Relaxed structures: RuCoNi2Si8

Biaxial strain was applied to RuCoNi2Si8 in the (001) plane. Positive strain is tensile. Indices refer to the conventional cell of the ordered crystal (P2/m). The atoms and the rest of the lattice relaxed, so that the only stress is the imposed one.

RuCoNi2Si8 (P2/m), -2.4% biaxial strain in the (001) plane, relaxed in PBE (VASP):
{"group": "P2/m", "cell": {"a": 6.59, "b": 3.737, "c": 6.89, "beta": 109.24}, "sites": [["Co", "1g", 0.5, 0, 0.5], ["Ni", "1a", 0, 0, 0], ["Ni", "1f", 0, 0.5, 0.5], ["Ru", "1e", 0.5, 0.5, 0], ["Si", "2m", 0.1293, 0, 0.3716], ["Si", "2m", 0.3749, 0, 0.1475], ["Si", "2n", 0.116, 0.5, 0.8644], ["Si", "2n", 0.3783, 0.5, 0.6239]]}

RuCoNi2Si8 (P2/m), -1.2% biaxial strain in the (001) plane, relaxed in PBE (VASP):
{"group": "P2/m", "cell": {"a": 6.671, "b": 3.782, "c": 6.827, "beta": 109.76}, "sites": [["Co", "1g", 0.5, 0, 0.5], ["Ni", "1a", 0, 0, 0], ["Ni", "1f", 0, 0.5, 0.5], ["Ru", "1e", 0.5, 0.5, 0], ["Si", "2m", 0.1302, 0, 0.3741], ["Si", "2m", 0.373, 0, 0.1429], ["Si", "2n", 0.1173, 0.5, 0.8686], ["Si", "2n", 0.378, 0.5, 0.6204]]}

RuCoNi2Si8 (P2/m), +1.2% biaxial strain in the (001) plane, relaxed in PBE (VASP):
{"group": "P2/m", "cell": {"a": 6.72, "b": 3.874, "c": 6.833, "beta": 110.8}, "sites": [["Co", "1g", 0.5, 0, 0.5], ["Ni", "1a", 0, 0, 0], ["Ni", "1e", 0.5, 0.5, 0], ["Ru", "1f", 0, 0.5, 0.5], ["Si", "2m", 0.1332, 0, 0.3698], ["Si", "2m", 0.3788, 0, 0.132], ["Si", "2n", 0.1238, 0.5, 0.8801], ["Si", "2n", 0.387, 0.5, 0.6233]]}

RuCoNi2Si8 (P2/m), +2.4% biaxial strain in the (001) plane, relaxed in PBE (VASP):
{"group": "P2/m", "cell": {"a": 6.672, "b": 3.92, "c": 6.914, "beta": 111.21}, "sites": [["Co", "1g", 0.5, 0, 0.5], ["Ni", "1a", 0, 0, 0], ["Ni", "1e", 0.5, 0.5, 0], ["Ru", "1f", 0, 0.5, 0.5], ["Si", "2m", 0.1287, 0, 0.3687], ["Si", "2m", 0.3808, 0, 0.1331], ["Si", "2n", 0.1204, 0.5, 0.8786], ["Si", "2n", 0.3905, 0.5, 0.6241]]}

RuCoNi2Si8 (P2/m), +2.4% biaxial strain in the (001) plane, other dimensions held, relaxed in PBE (VASP):
{"group": "P2/m", "cell": {"a": 6.786, "b": 3.92, "c": 6.914, "beta": 110.77}, "sites": [["Co", "1g", 0.5, 0, 0.5], ["Ni", "1a", 0, 0, 0], ["Ni", "1e", 0.5, 0.5, 0], ["Ru", "1f", 0, 0.5, 0.5], ["Si", "2m", 0.1328, 0, 0.3701], ["Si", "2m", 0.3787, 0, 0.1328], ["Si", "2n", 0.1232, 0.5, 0.8792], ["Si", "2n", 0.3867, 0.5, 0.6227]]}
